Relaxed structures: AuAgSn2

Films of AuAgSn2 with (10-10) faces were cut to different thicknesses. Each has the bulk's composition, and bare surfaces. The in-plane lattice was held at the bulk's, and all atoms relaxed.

The (10-10) surface of AuAgSn2 (P-3m1), 3.7 Å film, relaxed in LDA (VASP):
4
Lattice="4.2924 0 0 0 5.4863 0 0 0 15.4781" pbc="T T F"
Sn 0 1.397 6.866
Ag 2.146 0 7.739
Au 2.146 2.743 7.739
Sn 0 4.09 8.612

The (10-10) surface of AuAgSn2 (P-3m1), 7.4 Å film, relaxed in LDA (VASP):
8
Lattice="4.2924 0 0 0 5.4863 0 0 0 19.1952" pbc="T T F"
Sn 0 1.433 6.75
Ag 2.146 5.458 7.75
Au 2.146 2.714 7.839
Sn 0 4.102 8.821
Sn 2.146 1.384 10.375
Ag 0 0.028 11.446
Au 0 2.772 11.357
Sn 2.146 4.053 12.445

The (10-10) surface of AuAgSn2 (P-3m1), 11.2 Å film, relaxed in LDA (VASP):
12
Lattice="4.2924 0 0 0 5.4863 0 0 0 22.9123" pbc="T T F"
Sn 0 1.591 6.744
Ag 2.146 0.055 7.722
Au 2.146 2.814 7.92
Sn 0 4.225 8.911
Sn 2.146 1.392 10.289
Ag 0 0 11.456
Au 0 2.743 11.456
Sn 2.146 4.095 12.623
Sn 0 1.261 14.002
Au 2.146 2.672 14.992
Ag 2.146 5.431 15.191
Sn 0 3.895 16.168

The (10-10) surface of AuAgSn2 (P-3m1), 14.9 Å film, relaxed in LDA (VASP):
16
Lattice="4.2924 0 0 0 5.4863 0 0 0 26.6295" pbc="T T F"
Sn 0 1.48 6.713
Ag 2.146 5.471 7.785
Au 2.146 2.739 7.86
Sn 0 4.106 8.93
Sn 2.146 1.398 10.292
Au 0 2.749 11.468
Ag 0 5.474 11.462
Sn 2.146 4.079 12.697
Sn 0 1.408 13.933
Ag 2.146 0.012 15.168
Au 2.146 2.737 15.161
Sn 0 4.088 16.337
Sn 2.146 1.38 17.699
Ag 0 0.015 18.845
Au 0 2.747 18.769
Sn 2.146 4.006 19.916
